Relaxed structures: AuAl2

In AuAl2, every Au atom was replaced by Cu or Pt. Each began in the structure of AuAl2, and the atoms and the lattice relaxed within its symmetry.

CuAl2 (Fm-3m), relaxed in PBE (SIESTA):
{"group": "Fm-3m", "cell": {"a": 5.811}, "sites": [["Al", "8c", 0.25, 0.25, 0.25], ["Cu", "4a", 0, 0, 0]]}

PtAl2 (Fm-3m), relaxed in PBE (SIESTA):
{"group": "Fm-3m", "cell": {"a": 5.983}, "sites": [["Al", "8c", 0.25, 0.25, 0.25], ["Pt", "4a", 0, 0, 0]]}

CuAl2 (Fm-3m), held on the lattice of AuAl2, relaxed in PBEsol (our DFT code):
{"group": "Fm-3m", "cell": {"a": 6.003}, "sites": [["Al", "8c", 0.25, 0.25, 0.25], ["Cu", "4a", 0, 0, 0]]}

CuAl2 (Fm-3m), held on the lattice of AuAl2, relaxed in r2SCAN (our DFT code):
{"group": "Fm-3m", "cell": {"a": 6.01}, "sites": [["Al", "8c", 0.25, 0.25, 0.25], ["Cu", "4a", 0, 0, 0]]}

CuAl2 (Fm-3m), held on the lattice of AuAl2, relaxed in PBE (SIESTA):
{"group": "Fm-3m", "cell": {"a": 6.092}, "sites": [["Al", "8c", 0.25, 0.25, 0.25], ["Cu", "4a", 0, 0, 0]]}
